Relaxed structures: AuAg

Films of AuAg were cut with (0001), (10-10) or (10-11) faces. Each has the bulk's composition, and bare surfaces. Indices refer to the conventional cell of the ordered crystal (P-3m1). On the hexagonal axes of the simpler crystal in which Ag and Au aren't told apart, (0001) is of the type {0001}, (10-10) is of the type {10-10} and (10-11) is of the type {20-21}. The in-plane lattice was held at the bulk's, and all atoms relaxed.

The (0001) surface of AuAg (P-3m1), 9.5 Å film, relaxed in r2SCAN:
4
Lattice="2.8795 0 0 -1.4398 2.4937 0 0 0 20.0984" pbc="T T F"
Au 0 1.662 6.46
Ag 1.44 0.831 8.878
Ag 0 1.662 11.22
Au 1.44 0.831 13.639

The (0001) surface of AuAg (P-3m1), 9.5 Å film, relaxed in PBEsol:
4
Lattice="2.8525 0 0 -1.4263 2.4704 0 0 0 20.0984" pbc="T T F"
Au 0 1.647 6.507
Ag 1.426 0.823 8.891
Ag 0 1.647 11.208
Au 1.426 0.823 13.591

The (10-10) surface of AuAg (P-3m1), 9.9 Å film, relaxed in r2SCAN (doubtful: the cells may differ in a second way, such as a distortion that only some of them made, so their differences needn't come from the stated change):
16
Lattice="2.8795 0 0 0 9.6872 0 0 0 21.2342" pbc="T T F"
Ag 1.44 0.573 6.375
Au 0 3.014 6.748
Au 1.44 5.467 7.059
Ag 0 7.944 7.328
Ag 0 0.888 8.794
Au 1.44 3.367 9.275
Au 0 5.928 9.522
Ag 1.44 8.397 9.935
Ag 1.44 1.29 11.3
Au 0 3.759 11.713
Au 1.44 6.32 11.959
Ag 0 8.799 12.44
Ag 0 1.743 13.906
Au 1.44 4.22 14.175
Au 0 6.674 14.486
Ag 1.44 9.114 14.859

The (10-10) surface of AuAg (P-3m1), 9.9 Å film, relaxed in PBEsol (doubtful: the cells may differ in a second way, such as a distortion that only some of them made, so their differences needn't come from the stated change):
16
Lattice="2.8525 0 0 0 9.5477 0 0 0 21.2342" pbc="T T F"
Ag 1.426 0.537 6.428
Au 0 2.95 6.768
Au 1.426 5.368 7.103
Ag 0 7.811 7.4
Ag 0 0.87 8.817
Au 1.426 3.319 9.261
Au 0 5.825 9.551
Ag 1.426 8.266 9.953
Ag 1.426 1.282 11.281
Au 0 3.723 11.683
Au 1.426 6.229 11.973
Ag 0 8.678 12.417
Ag 0 1.737 13.834
Au 1.426 4.18 14.132
Au 0 6.598 14.466
Ag 1.426 9.01 14.806

The (10-11) surface of AuAg (P-3m1), 9.6 Å film, relaxed in r2SCAN:
16
Lattice="2.8795 0 0 -1.4398 10.003 0 0 0 21.559" pbc="T T F"
Ag 1.44 1.431 6.563
Au 0 3.898 6.805
Au 0 6.673 7.611
Ag 1.44 9.193 7.672
Ag 0 1.968 8.949
Au 1.44 4.564 9.174
Au 1.44 7.375 9.998
Ag 0 9.874 10.2
Ag 1.44 2.639 11.359
Au 0 5.138 11.561
Au 0 7.949 12.385
Ag 0 0.542 12.609
Ag 0 3.32 13.887
Au 1.44 5.84 13.948
Au 1.44 8.616 14.754
Ag 1.44 1.08 14.996

The (10-11) surface of AuAg (P-3m1), 9.6 Å film, relaxed in PBEsol:
16
Lattice="2.8525 0 0 -1.4263 9.8621 0 0 0 21.559" pbc="T T F"
Ag 1.426 1.407 6.613
Au 0 3.847 6.825
Au 0 6.574 7.645
Ag 1.426 9.066 7.737
Ag 0 1.945 8.967
Au 1.426 4.498 9.171
Au 1.426 7.257 10.018
Ag 0 9.731 10.214
Ag 1.426 2.606 11.345
Au 0 5.08 11.541
Au 0 7.839 12.388
Ag 0 0.53 12.592
Ag 0 3.271 13.822
Au 1.426 5.763 13.914
Au 1.426 8.49 14.734
Ag 1.426 1.068 14.946
